Computed properties of InPbSe2 (P4/mmm)

InPbSe2 was built from InPbS2 (Pmc21; itself made from InS by substitution) by replacing S by Se.

Method
PBEsol: plane-wave DFT (GPAW), gave the structure
MACE-MPA-0: machine-learned potential, relaxed for itself
r2SCAN: meta-GGA DFT (VASP), relaxed for itself

Computing times, on virtual CPUs of a shared server
Method | k-points | One run
PBEsol (GPAW) | 9×9×7 | 2.8 min on 2 CPUs
r2SCAN (VASP) | 9×9×7 | not given
MACE-MPA-0 | n/a | under 1 s on 1 CPU
One run is the wall time to compute the 4-atom cell from scratch, at fixed geometry with those k-points, plus any analysis of its bands, orbitals and charges, which differs between methods.

A machine-learned potential finds that this structure, once disturbed, distorts and gains at least 11 meV per atom. The density of states is a broadened average over interpolated bands, and can be 20% or more from the value at the Fermi level itself. The Fermi velocity is from interpolated bands, which at times puts it 10 to 20% too low.

Structure
The crystal is tetragonal (P4/mmm). Its primitive cell in extended XYZ format, in Å:
4
Lattice="4.217 0 0 0 4.217 0 0 0 5.978" pbc="T T T"
Se 0 0 4.483
Se 2.109 2.109 1.494
In 0 0 1.494
Pb 2.109 2.109 4.483

Stability
At 0 K, MACE-MPA-0 finds it unstable, with imaginary vibration in a supercell of 32 atoms (down to 64i cm⁻¹).

Properties
Formation energy (eV/atom): PBEsol gives −0.457, MACE-MPA-0 gives −0.487
Volume per atom (Å³): PBEsol gives 26.58, MACE-MPA-0 gives 28.14, r2SCAN gives 27.56
Bulk modulus (GPa): MACE-MPA-0 gives 47
Density of states at E_F (states/eV per atom): PBEsol gives 0.32, r2SCAN gives 0.30
Mean Fermi velocity (10⁵ m/s): PBEsol gives 6.0, r2SCAN gives 6.3

It has no band gap in PBEsol, and the states at the Fermi level are mainly Se p and In s.